Relaxed structures: Sn

The amount of As in Sn was varied, by putting it in place of one Sn atom in cells of 36, 16 and 4 atoms. In each cell the atoms and the lattice relaxed.

Sn (P63/mmc), relaxed in LDA (Quantum ESPRESSO):
{"group": "P6_3/mmc", "cell": {"a": 4.559, "c": 7.496}, "sites": [["Sn", "4f", "1/3", "2/3", 0.0627]]}

As substituting for Sn in Sn (P63/mmc), 2.78% As, relaxed in LDA (Quantum ESPRESSO):
{"group": "R3m", "cell": {"a": 13.647, "c": 22.384}, "sites": [["As", "3a", 0, 0, 0.909], ["Sn", "3a", 0, 0, 0.0303], ["Sn", "3a", 0, 0, 0.2433], ["Sn", "3a", 0, 0, 0.3683], ["Sn", "3a", 0, 0, 0.5763], ["Sn", "3a", 0, 0, 0.701], ["Sn", "9b", 0.2173, 0.1087, 0.8702], ["Sn", "9b", 0.2204, 0.1102, 0.1997], ["Sn", "9b", 0.2206, 0.1103, 0.7444], ["Sn", "9b", 0.2218, 0.1109, 0.0739], ["Sn", "9b", 0.2218, 0.1109, 0.4101], ["Sn", "9b", 0.2221, 0.1111, 0.5349], ["Sn", "18c", 0.0005, 0.3348, 0.0353], ["Sn", "18c", 0.0017, 0.3337, 0.91]]}

As substituting for Sn in Sn (P63/mmc), 6.25% As, relaxed in LDA (Quantum ESPRESSO):
16
Lattice="-2.2829 -3.9343 -7.407 2.2657 3.9442 -7.407 9.0884 0.0052 0.0105" pbc="T T T"
Sn 2.237 -1.34 -11.548
Sn 6.808 -1.304 -11.546
Sn 2.263 1.32 -10.741
Sn 6.82 1.329 -10.655
Sn 2.251 1.326 -7.937
Sn -0.045 -2.6 -7.755
Sn 4.567 -2.617 -7.84
Sn 6.824 1.293 -7.84
As 6.792 -1.295 -6.972
Sn 2.278 -1.275 -6.935
Sn 4.517 2.604 -6.935
Sn 9.097 2.627 -6.92
Sn 6.809 -1.305 -4.265
Sn 2.287 -1.273 -4.141
Sn 6.816 1.303 -3.248
Sn 2.248 1.328 -3.149

As substituting for Sn in Sn (P63/mmc), 25% As, relaxed in LDA (Quantum ESPRESSO):
4
Lattice="4.6197 0 0 -2.3099 4.0008 0 0 0 6.7747" pbc="T T T"
As 0 2.667 0.306
Sn 0 2.667 2.933
Sn 2.31 1.334 3.741
Sn 2.31 1.334 6.569
